Relaxed structures: IrO2

A uniaxial stress strained IrO2 along [001]. Positive strain is tensile. The atoms and the rest of the lattice relaxed, so that the only stress is the imposed one.

IrO2 (P42/mnm), -1.5% uniaxial strain along [001], relaxed in PBEsol (GPAW):
{"group": "P4_2/mnm", "cell": {"a": 4.492, "c": 3.103}, "sites": [["Ir", "2a", 0, 0, 0], ["O", "4f", 0.1929, 0.8071, 0.5]]}

IrO2 (P42/mnm), -3% uniaxial strain along [001], relaxed in PBEsol (GPAW):
{"group": "P4_2/mnm", "cell": {"a": 4.518, "c": 3.056}, "sites": [["Ir", "2a", 0, 0, 0], ["O", "4f", 0.1947, 0.8053, 0.5]]}

IrO2 (P42/mnm), -4.5% uniaxial strain along [001], relaxed in PBEsol (GPAW):
{"group": "P4_2/mnm", "cell": {"a": 4.547, "c": 3.009}, "sites": [["Ir", "2a", 0, 0, 0], ["O", "4f", 0.1967, 0.8033, 0.5]]}

IrO2 (P42/mnm), -4.5% uniaxial strain along [001], relaxed in optB88-vdW (VASP):
{"group": "P4_2/mnm", "cell": {"a": 4.61, "c": 3.057}, "sites": [["Ir", "2a", 0, 0, 0], ["O", "4f", 0.1965, 0.8035, 0.5]]}

IrO2 (P42/mnm), -4.5% uniaxial strain along [001], other dimensions held, relaxed in PBEsol (GPAW):
{"group": "P4_2/mnm", "cell": {"a": 4.467, "c": 3.009}, "sites": [["Ir", "2a", 0, 0, 0], ["O", "4f", 0.1956, 0.8044, 0.5]]}
